Relaxed structures: InSb

In InSb, every In atom was replaced by Al or Ga. Each began in the structure of InSb, and the atoms and the lattice relaxed within its symmetry.

InSb (P63mc), relaxed in PBE+D3 (GPAW):
{"group": "P6_3mc", "cell": {"a": 4.621, "c": 7.604}, "sites": [["In", "2b", "1/3", "2/3", 0.012], ["Sb", "2b", "1/3", "2/3", 0.638]]}

AlSb (P63mc), relaxed in PBE+D3 (GPAW):
{"group": "P6_3mc", "cell": {"a": 4.359, "c": 7.177}, "sites": [["Al", "2b", "1/3", "2/3", 0.012], ["Sb", "2b", "1/3", "2/3", 0.638]]}

AlSb (P63mc), relaxed in r2SCAN+D3(BJ) (VASP):
{"group": "P6_3mc", "cell": {"a": 4.338, "c": 7.15}, "sites": [["Al", "2b", "1/3", "2/3", 0.0119], ["Sb", "2b", "1/3", "2/3", 0.6381]]}

GaSb (P63mc), relaxed in PBE+D3 (GPAW):
{"group": "P6_3mc", "cell": {"a": 4.346, "c": 7.164}, "sites": [["Ga", "2b", "1/3", "2/3", 0.0119], ["Sb", "2b", "1/3", "2/3", 0.6381]]}

GaSb (P63mc), relaxed in r2SCAN+D3(BJ) (VASP):
{"group": "P6_3mc", "cell": {"a": 4.297, "c": 7.095}, "sites": [["Ga", "2b", "1/3", "2/3", 0.0117], ["Sb", "2b", "1/3", "2/3", 0.6383]]}

GaSb (P63mc), held on the lattice of InSb, relaxed in PBE (VASP):
{"group": "P6_3mc", "cell": {"a": 4.681, "c": 7.699}, "sites": [["Ga", "2b", "1/3", "2/3", 0.0127], ["Sb", "2b", "1/3", "2/3", 0.6373]]}

GaSb (P63mc), held on the lattice of InSb, relaxed in PBE+D3 (GPAW):
{"group": "P6_3mc", "cell": {"a": 4.621, "c": 7.604}, "sites": [["Ga", "2b", "1/3", "2/3", 0.0125], ["Sb", "2b", "1/3", "2/3", 0.6375]]}

GaSb (P63mc), held on the lattice of InSb, relaxed in r2SCAN+D3(BJ) (VASP):
{"group": "P6_3mc", "cell": {"a": 4.598, "c": 7.571}, "sites": [["Ga", "2b", "1/3", "2/3", 0.0125], ["Sb", "2b", "1/3", "2/3", 0.6375]]}

GaSb (P63mc), held on the lattice of InSb, relaxed in LDA (CP2K):
{"group": "P6_3mc", "cell": {"a": 4.557, "c": 7.505}, "sites": [["Ga", "2b", "1/3", "2/3", 0.0125], ["Sb", "2b", "1/3", "2/3", 0.6375]]}
